Crystal record: Ga3Al2P4As (Cm)

The starting structure is that of GaP (F-43m), with 2/5 of the Ga replaced by Al and 1/5 of the P replaced by As in one ordered arrangement.

Structure relaxed by PBEsol in the program VASP. Also run on that structure: the hybrid HSE06@PBE (GPAW). Relaxed separately: the machine-learned potential MACE-MPA-0.

Computing times, on virtual CPUs of a shared server
Method | k-points | One run
PBEsol (VASP) | 7×7×7 | not given
r2SCAN (GPAW) | 7×7×7 | 8.6 min on 6 CPUs
HSE06@PBE (GPAW) | 4×4×4 | 11 min on 2 CPUs
MACE-MPA-0 | n/a | under 1 s on 1 CPU
One run is the wall time to compute the 10-atom cell from scratch, at fixed geometry with those k-points, plus any analysis of its bands, orbitals and charges, which differs between methods.

The formation energy's elemental references include orthorhombic P.

data_Ga3Al2P4As
_symmetry_space_group_name_H-M 'Cm'
_symmetry_Int_Tables_number 8
_cell_length_a 12.887
_cell_length_b 3.887
_cell_length_c 9.514
_cell_angle_alpha 90
_cell_angle_beta 119.55
_cell_angle_gamma 90
loop_
_atom_site_label
_atom_site_fract_x
_atom_site_fract_y
_atom_site_fract_z
Al1 0.999 0 0.0015
Al2 0.1986 0 0.7983
P1 0.2014 0 0.551
P2 0.5988 0 0.1486
P3 0.7981 0 0.9459
P4 0.0006 0 0.7535
Ga1 0.401 0 0.6072
Ga2 0.606 0 0.4011
Ga3 0.7955 0 0.1923
As1 0.401 0 0.3507

Method | Band gap (eV) | Formation energy (eV/atom) | Volume per atom (Å³) | Bulk modulus (GPa)
PBEsol | 1.34 | −0.449 | 20.73 | 83
HSE06@PBE | 2.13 | n/a | n/a | n/a
MACE-MPA-0 | n/a | −0.493 | 21.35 | 85

In PBEsol the gap is indirect; the valence edge is mainly P p and As p.

At 0 K, PBEsol finds no imaginary vibration at the zone centre.